Relaxed structures: CaPd2SiP

One point defect at a time was put into CaPd2SiP: Si vacancy; Si-on-Pd antisite. The perfect cell has 25 atoms. Its lattice was held, and the atoms relaxed.

A neutral Si vacancy in CaPd2SiP (I4mm), 25-atom cell, relaxed in r2SCAN:
{"group": "I4", "cell": {"a": 9.249, "c": 9.893}, "sites": [["Ca", "2a", 0, 0, 0.3959], ["Ca", "8c", 0.0957, 0.7101, 0.9009], ["P", "2a", 0, 0, 0.7922], ["P", "8c", 0.101, 0.7012, 0.2896], ["Pd", "4b", 0, 0.5, 0.1459], ["Pd", "8c", 0.0996, 0.1983, 0.6459], ["Pd", "8c", 0.1046, 0.2121, 0.1603], ["Si", "8c", 0.0987, 0.7007, 0.5161]]}

A neutral Si vacancy in CaPd2SiP (I4mm), 25-atom cell, relaxed in PBEsol:
{"group": "I4", "cell": {"a": 9.198, "c": 9.791}, "sites": [["Ca", "2a", 0, 0, 0.3969], ["Ca", "8c", 0.0963, 0.7095, 0.9009], ["P", "2a", 0, 0, 0.7896], ["P", "8c", 0.1012, 0.7011, 0.2872], ["Pd", "4b", 0, 0.5, 0.1494], ["Pd", "8c", 0.1001, 0.199, 0.6478], ["Pd", "8c", 0.1022, 0.2076, 0.1587], ["Si", "8c", 0.0995, 0.6998, 0.5169]]}

A neutral Si-on-Pd antisite in CaPd2SiP (I4mm), 25-atom cell, relaxed in r2SCAN:
25
Lattice="-2.0682 6.2046 4.9464 -6.2046 -2.0682 4.9464 6.2046 2.0682 4.9464" pbc="T T T"
Pd -2.068 0 2.473
Pd 0.047 2.079 2.47
Si -0.039 0.001 3.756
Ca -2.062 2.091 4.947
Ca 2.063 2.077 4.975
Ca -2.063 6.196 4.975
P -4.079 0.004 6.025
P -0.057 -0.004 6.025
P 0 4.136 6.009
P 4.16 4.105 6.012
P -4.16 4.168 6.012
Si -2.068 0 7.433
Pd -4.134 2.091 7.426
Pd 0.013 2.061 7.446
Pd -2.064 4.137 7.396
Pd 2.064 4.135 7.396
Pd -0.013 6.212 7.446
Si -6.205 2.068 8.716
Si -2.068 2.109 8.709
Si 2.107 2.068 8.702
Si 2.068 6.164 8.709
Ca -4.142 4.114 9.894
Ca 0 4.136 9.891
Pd -2.071 4.114 12.373
Pd -0.047 6.193 12.363

A neutral Si-on-Pd antisite in CaPd2SiP (I4mm), 25-atom cell, relaxed in PBEsol:
25
Lattice="-2.0567 6.17 4.8955 -6.17 -2.0567 4.8955 6.17 2.0567 4.8955" pbc="T T T"
Pd -2.057 0 2.437
Pd 0.04 2.069 2.432
Si -0.026 0.001 3.711
Ca -2.049 2.064 4.896
Ca 2.06 2.065 4.916
Ca -2.06 6.162 4.916
P -4.078 0.006 5.976
P -0.035 -0.006 5.976
P -4.135 4.137 5.987
P 0 4.113 5.976
P 4.135 4.09 5.987
Pd 0.003 2.044 7.345
Pd -4.107 2.07 7.338
Pd -2.053 4.116 7.306
Pd 2.053 4.111 7.306
Pd -0.003 6.183 7.345
Si -2.057 0 7.363
Si -6.17 2.057 8.629
Si -2.057 2.11 8.634
Si 2.083 2.056 8.606
Si 2.057 6.117 8.634
Ca -4.121 4.106 9.792
Ca 0 4.113 9.785
Pd -2.063 4.1 12.234
Pd -0.04 6.158 12.223
